Relaxed structures: HfWO5

In HfWO5, every Hf atom was replaced by Zr, Mo or Sn. Each began in the structure of HfWO5, and the atoms and the lattice relaxed within its symmetry.

ZrWO5 (Amm2), unstable to distortion according to a learned potential, relaxed in LDA (VASP):
{"group": "Amm2", "cell": {"a": 3.824, "b": 3.826, "c": 13.379}, "sites": [["O", "2a", 0, 0, 0.0116], ["O", "2a", 0, 0, 0.2951], ["O", "2a", 0, 0, 0.6691], ["O", "2b", 0.5, 0, 0.1504], ["O", "2b", 0.5, 0, 0.8796], ["W", "2a", 0, 0, 0.1438], ["Zr", "2a", 0, 0, 0.8503]]}

MoWO5 (Amm2), relaxed in LDA (VASP):
{"group": "Amm2", "cell": {"a": 3.767, "b": 3.716, "c": 12.892}, "sites": [["Mo", "2a", 0, 0, 0.3562], ["O", "2a", 0, 0, 0.189], ["O", "2a", 0, 0, 0.5017], ["O", "2a", 0, 0, 0.8076], ["O", "2b", 0.5, 0, 0.3551], ["O", "2b", 0.5, 0, 0.6463], ["W", "2a", 0, 0, 0.6442]]}

MoWO5 (Amm2), held on the lattice of HfWO5, relaxed in LDA (VASP):
{"group": "Amm2", "cell": {"a": 3.822, "b": 3.82, "c": 13.197}, "sites": [["Mo", "2a", 0, 0, 0.1441], ["O", "2a", 0, 0, 0.3118], ["O", "2a", 0, 0, 0.6932], ["O", "2a", 0, 0, 0.997], ["O", "2b", 0.5, 0, 0.1447], ["O", "2b", 0.5, 0, 0.8535], ["W", "2a", 0, 0, 0.8557]]}
